Pd3Te2Se2 (Cm)

This crystal was modelled from Pd3Te4 (C2/m) by replacing 50% of the Te by Se in an ordered pattern.

How was it computed?
The DFT code relaxed the cell in r2SCAN, with the DFT code's soft PAW datasets, plane waves to 500 eV, Gaussian smearing of 0.1 eV. A copy was also relaxed with the hybrid HSE06 and PBEsol.

Computing times, on virtual CPUs of a shared AMD EPYC server
Method | k-points | One run
r2SCAN | 8×8×8 | 2.5 min on 2 CPUs
PBEsol | 8×8×8 | 2.7 min on 1 CPU
r2SCAN+SOC | 8×8×8 | 4.3 min on 4 CPUs
HSE06 | 7×7×7 | 2.5 min on 8 CPUs
HISS | 7×7×7 | 4 min on 8 CPUs
One run is the wall time to compute the 7-atom cell from scratch, at fixed geometry with those k-points, plus any analysis of its bands, orbitals and charges, which differs between methods.

HSE06 tends to make a metal's bands too wide and its moments too large, so a GGA is often nearer to measurement. The density of states is a broadened average over interpolated bands, and can be 20% or more from the value at the Fermi level itself. The k-mesh alone can make changes of about 3% in the density of states, so its trend here is hardly resolved.

Where are the atoms?
{"space_group": "Cm (No. 8)", "abc_angstrom": [12.964, 4.02, 6.722], "angles": [90, 120.18, 90], "sites": [["Pd", "2a", 0.002, 0, 0.008], ["Pd", "2a", 0.2577, 0, 0.2774], ["Pd", "2a", 0.735, 0, 0.7149], ["Se", "2a", 0.119, 0, 0.4568], ["Te", "2a", 0.8885, 0, 0.5441], ["Te", "2a", 0.3612, 0, 0.0175], ["Se", "2a", 0.6365, 0, 0.9813]]}

What does the calculation predict?
Property | r2SCAN | HSE06 | PBEsol
Formation energy (eV/atom) | −0.327 | −0.377 | −0.337
Volume per atom (Å³) | 21.63 | 21.26 | 20.79
Bulk modulus (GPa) | 80 | n/a | 94
Density of states within 0.4 eV of E_F (states/eV per atom) | 0.48 | 0.37 | 0.49
Shear modulus (GPa) | 23 | n/a | 25

It has no band gap in r2SCAN, and the states at the Fermi level are mainly Te p, Pd d and Se p. It has none in HSE06 or HISS either.

What is known of its stability?
At 0 K, the machine-learned potential SevenNet-0 finds a vibration that is very soft or unstable. Its r2SCAN energy of mixing from Pd3Te4 and Pd3Se4 in the C2/m structure is +8 meV/atom.